Relaxed structures: CdZn4S5

One point defect at a time was put into CdZn4S5: S vacancy (site 2 of 5); Cd-on-Zn antisite (site 1 of 4); Zn vacancy (site 4 of 4). The perfect cell has 30 atoms. Its lattice was held, and the atoms relaxed.

CdZn4S5 (Cm), relaxed in PBEsol (VASP):
{"group": "Cm", "cell": {"a": 6.655, "b": 3.843, "c": 16.006, "beta": 97.97}, "sites": [["Cd", "2a", 0.0319, 0.5, 0.5961], ["S", "2a", 0.0811, 0, 0.2444], ["S", "2a", 0.1836, 0.5, 0.0503], ["S", "2a", 0.2214, 0, 0.6643], ["S", "2a", 0.4525, 0.5, 0.8567], ["S", "2a", 0.4792, 0, 0.4379], ["Zn", "2a", 0.0012, 0, 0.003], ["Zn", "2a", 0.1301, 0, 0.3906], ["Zn", "2a", 0.2319, 0.5, 0.1969], ["Zn", "2a", 0.2703, 0, 0.8099]]}

A neutral S vacancy (site 2 of 5) in CdZn4S5 (Cm), 30-atom cell, relaxed in PBEsol (VASP):
29
Lattice="-5.7638 3.3277 0 0 6.6554 0 -1.9213 -1.1092 -15.8518" pbc="T T T"
S -3.87 2.202 -13.582
S -5.771 5.525 -13.643
S -1.943 5.551 -13.643
Zn -1.928 3.324 -12.878
Zn -5.789 3.33 -12.806
Zn -3.853 6.632 -12.806
S -1.886 3.348 -10.562
S -5.727 3.376 -10.476
S -3.782 6.663 -10.476
Cd -1.88 1.182 -9.351
Cd -3.759 4.436 -9.351
Cd -5.742 7.777 -9.431
S -5.687 7.809 -6.906
S -1.801 1.276 -6.817
S -3.638 4.457 -6.817
Zn -5.642 3.386 -6.223
Zn -3.731 6.732 -6.223
Zn -1.712 3.449 -5.655
S -5.839 3.373 -3.9
S -3.841 6.567 -3.9
Zn -1.853 5.177 -3.352
Zn -6.049 5.789 -3.352
Zn -4.214 8.659 -3.041
S -5.861 5.545 -0.959
S -1.971 5.463 -0.959
S -3.887 2.193 -0.804
Zn -3.896 6.574 -0.139
Zn -0.098 6.65 -0.139
Zn -1.938 3.318 -0.045

A neutral Cd-on-Zn antisite (site 1 of 4) in CdZn4S5 (Cm), 30-atom cell, relaxed in PBEsol (VASP):
30
Lattice="-5.7638 3.3277 0 0 6.6554 0 -1.9213 -1.1092 -15.8518" pbc="T T T"
S -3.842 2.207 -13.552
S -5.773 5.553 -13.552
S -1.91 5.552 -13.55
Zn -5.755 3.333 -12.827
Zn -1.927 3.332 -12.827
Zn -3.842 6.648 -12.827
S -5.755 3.333 -10.528
S -1.926 3.324 -10.528
S -3.848 6.654 -10.528
Cd -1.922 1.101 -9.468
Cd -3.836 4.441 -9.454
Cd -5.771 7.768 -9.468
S -1.921 1.09 -6.971
S -3.826 4.447 -6.962
S -5.78 7.774 -6.971
Zn -5.746 3.338 -6.237
Zn -1.919 3.304 -6.237
Zn -3.862 6.669 -6.237
S -1.922 3.188 -3.933
S -5.645 3.396 -3.934
S -3.963 6.725 -3.933
Zn -3.844 2.218 -3.108
Zn -5.765 5.545 -3.108
Cd -1.922 5.546 -3.125
S -3.842 2.219 -0.788
S -5.763 5.546 -0.788
S -1.921 5.547 -0.639
Zn -5.743 3.34 -0.008
Zn -1.921 3.304 -0.009
Zn -3.863 6.668 -0.009

A neutral Zn vacancy (site 4 of 4) in CdZn4S5 (Cm), 30-atom cell, spin-polarized, relaxed in PBEsol (VASP):
29
Lattice="-5.7638 3.3277 0 0 6.6554 0 -1.9213 -1.1092 -15.8518" pbc="T T T"
S -1.923 5.545 -13.682
S -3.843 2.218 -13.585
S -5.765 5.546 -13.585
Zn -5.815 3.298 -12.912
Zn -1.922 3.384 -12.911
Zn -3.795 6.626 -12.911
S -5.765 3.327 -10.558
S -1.923 3.326 -10.557
S -3.845 6.655 -10.557
Cd -1.923 1.104 -9.455
Cd -3.842 4.438 -9.455
Cd -5.769 7.766 -9.455
S -1.919 1.11 -6.944
S -3.843 4.437 -6.944
S -5.762 7.766 -6.944
Zn -5.763 3.328 -6.155
Zn -1.92 3.329 -6.166
Zn -3.841 6.656 -6.166
S -1.921 3.328 -3.855
S -3.842 6.655 -3.855
S -5.764 3.328 -3.846
Zn -3.84 2.217 -3.038
Zn -5.764 5.55 -3.038
Zn -1.924 5.545 -3.038
S -3.843 2.221 -0.756
S -5.762 5.545 -0.756
S -1.917 5.549 -0.755
Zn -1.918 3.329 -0.092
Zn -3.84 6.657 -0.092
